Relaxed structures: CsK2Br3

One point defect at a time was put into CsK2Br3: Cs-on-K antisite; Br vacancy (next to 3 Cs and 3 K); Cs vacancy. The perfect cell has 24 atoms. Its lattice was held, and the atoms relaxed.

CsK2Br3 (P-3m1), relaxed in AM05 (SIESTA):
{"group": "P-3m1", "cell": {"a": 4.867, "c": 11.981}, "sites": [["Br", "1b", 0, 0, 0.5], ["Br", "2d", "1/3", "2/3", 0.8119], ["Cs", "1a", 0, 0, 0], ["K", "2d", "1/3", "2/3", 0.3439]]}

A neutral Cs-on-K antisite in CsK2Br3 (P-3m1), 24-atom cell, relaxed in r2SCAN (our DFT code):
{"group": "P3m1", "cell": {"a": 9.623, "c": 11.966}, "sites": [["Br", "1a", 0, 0, 0.8086], ["Br", "1b", "1/3", "2/3", 0.1925], ["Br", "1c", "2/3", "1/3", 0.5007], ["Br", "3d", 0.0014, 0.5007, 0.808], ["Br", "3d", 0.1736, 0.3473, 0.508], ["Br", "3d", 0.3506, 0.1753, 0.1834], ["Cs", "1a", 0, 0, 0.3442], ["Cs", "1c", "2/3", "1/3", 0.9894], ["Cs", "3d", 0.1674, 0.3347, 0.9995], ["K", "1b", "1/3", "2/3", 0.6617], ["K", "3d", 0.3343, 0.1672, 0.656], ["K", "3d", 0.5, 0, 0.3461]]}

A neutral Cs-on-K antisite in CsK2Br3 (P-3m1), 24-atom cell, relaxed in PBEsol (our DFT code):
{"group": "P3m1", "cell": {"a": 9.535, "c": 11.784}, "sites": [["Br", "1a", 0, 0, 0.8106], ["Br", "1b", "1/3", "2/3", 0.1903], ["Br", "1c", "2/3", "1/3", 0.5006], ["Br", "3d", 0.0014, 0.5007, 0.8099], ["Br", "3d", 0.1732, 0.3463, 0.5076], ["Br", "3d", 0.349, 0.1745, 0.182], ["Cs", "1a", 0, 0, 0.3437], ["Cs", "1c", "2/3", "1/3", 0.9902], ["Cs", "3d", 0.1673, 0.3346, 0.9994], ["K", "1b", "1/3", "2/3", 0.6621], ["K", "3d", 0.3344, 0.1672, 0.6569], ["K", "3d", 0.5, 0, 0.3451]]}

A neutral Cs-on-K antisite in CsK2Br3 (P-3m1), 24-atom cell, relaxed in AM05 (SIESTA):
{"group": "P3m1", "cell": {"a": 9.733, "c": 11.981}, "sites": [["Br", "1a", 0, 0, 0.5005], ["Br", "1b", "1/3", "2/3", 0.8119], ["Br", "1c", "2/3", "1/3", 0.1889], ["Br", "3d", 0.1596, 0.3192, 0.181], ["Br", "3d", 0.3345, 0.1673, 0.8113], ["Br", "3d", 0.5061, 0.0122, 0.5072], ["Cs", "1a", 0, 0, 0.9915], ["Cs", "1b", "1/3", "2/3", 0.3433], ["Cs", "3d", 0.5006, 0.0013, 0.9991], ["K", "1c", "2/3", "1/3", 0.6616], ["K", "3d", 0.166, 0.3321, 0.6579], ["K", "3d", 0.3333, 0.1667, 0.3442]]}

A neutral Br vacancy (next to 3 Cs and 3 K) in CsK2Br3 (P-3m1), 24-atom cell, spin-polarized, relaxed in r2SCAN (our DFT code):
{"group": "P3m1", "cell": {"a": 9.623, "c": 11.966}, "sites": [["Br", "1b", "1/3", "2/3", 0.1913], ["Br", "1c", "2/3", "1/3", 0.4996], ["Br", "3d", 0.0001, 0.5001, 0.808], ["Br", "3d", 0.1665, 0.333, 0.5005], ["Br", "3d", 0.3336, 0.1668, 0.1922], ["Cs", "1c", "2/3", "1/3", 0.0002], ["Cs", "3d", 0.1662, 0.3323, 0.9998], ["K", "1a", 0, 0, 0.3453], ["K", "1b", "1/3", "2/3", 0.6545], ["K", "3d", 0.0004, 0.5002, 0.3452], ["K", "3d", 0.3352, 0.1676, 0.6539]]}

A neutral Br vacancy (next to 3 Cs and 3 K) in CsK2Br3 (P-3m1), 24-atom cell, spin-polarized, relaxed in PBEsol (our DFT code):
{"group": "P3m1", "cell": {"a": 9.535, "c": 11.784}, "sites": [["Br", "1a", 0, 0, 0.4986], ["Br", "1c", "2/3", "1/3", 0.1896], ["Br", "3d", 0.0006, 0.5003, 0.501], ["Br", "3d", 0.1667, 0.3335, 0.19], ["Br", "3d", 0.3333, 0.1667, 0.8103], ["Cs", "1a", 0, 0, 0.0004], ["Cs", "3d", 0.5001, 0.0001, 0.0007], ["K", "1b", "1/3", "2/3", 0.3447], ["K", "1c", "2/3", "1/3", 0.6558], ["K", "3d", 0.1648, 0.3296, 0.6539], ["K", "3d", 0.334, 0.167, 0.3442]]}

A neutral Br vacancy (next to 3 Cs and 3 K) in CsK2Br3 (P-3m1), 24-atom cell, spin-polarized, relaxed in AM05 (SIESTA):
{"group": "P3m1", "cell": {"a": 9.733, "c": 11.981}, "sites": [["Br", "1a", 0, 0, 0.5003], ["Br", "1c", "2/3", "1/3", 0.1861], ["Br", "3d", 0.0016, 0.5008, 0.5023], ["Br", "3d", 0.1672, 0.3344, 0.1879], ["Br", "3d", 0.3337, 0.1668, 0.8119], ["Cs", "1a", 0, 0, 0.0007], ["Cs", "3d", 0.003, 0.5015, 0.9984], ["K", "1b", "1/3", "2/3", 0.3439], ["K", "1c", "2/3", "1/3", 0.6566], ["K", "3d", 0.1663, 0.3325, 0.6565], ["K", "3d", 0.3335, 0.1668, 0.3435]]}

A neutral Cs vacancy in CsK2Br3 (P-3m1), 24-atom cell, spin-polarized, relaxed in r2SCAN (our DFT code):
{"group": "P-3m1", "cell": {"a": 9.623, "c": 11.966}, "sites": [["Br", "1b", 0, 0, 0.5], ["Br", "2d", "1/3", "2/3", 0.8057], ["Br", "3f", 0, 0.5, 0.5], ["Br", "6i", 0.1722, 0.3445, 0.1989], ["Cs", "3e", 0, 0.5, 0], ["K", "2d", "1/3", "2/3", 0.3523], ["K", "6i", 0.1651, 0.3301, 0.6583]]}

A neutral Cs vacancy in CsK2Br3 (P-3m1), 24-atom cell, spin-polarized, relaxed in PBEsol (our DFT code):
{"group": "P-3m1", "cell": {"a": 9.535, "c": 11.784}, "sites": [["Br", "1b", 0, 0, 0.5], ["Br", "2d", "1/3", "2/3", 0.8081], ["Br", "3f", 0, 0.5, 0.5], ["Br", "6i", 0.1727, 0.3454, 0.1978], ["Cs", "3e", 0, 0.5, 0], ["K", "2d", "1/3", "2/3", 0.3514], ["K", "6i", 0.1649, 0.3299, 0.6596]]}

A neutral Cs vacancy in CsK2Br3 (P-3m1), 24-atom cell, spin-polarized, relaxed in AM05 (SIESTA):
{"group": "P-3m1", "cell": {"a": 9.733, "c": 11.981}, "sites": [["Br", "1b", 0, 0, 0.5], ["Br", "2d", "1/3", "2/3", 0.8097], ["Br", "3f", 0, 0.5, 0.5], ["Br", "6i", 0.1728, 0.3455, 0.1969], ["Cs", "3e", 0, 0.5, 0], ["K", "2d", "1/3", "2/3", 0.3503], ["K", "6i", 0.1648, 0.3296, 0.6607]]}
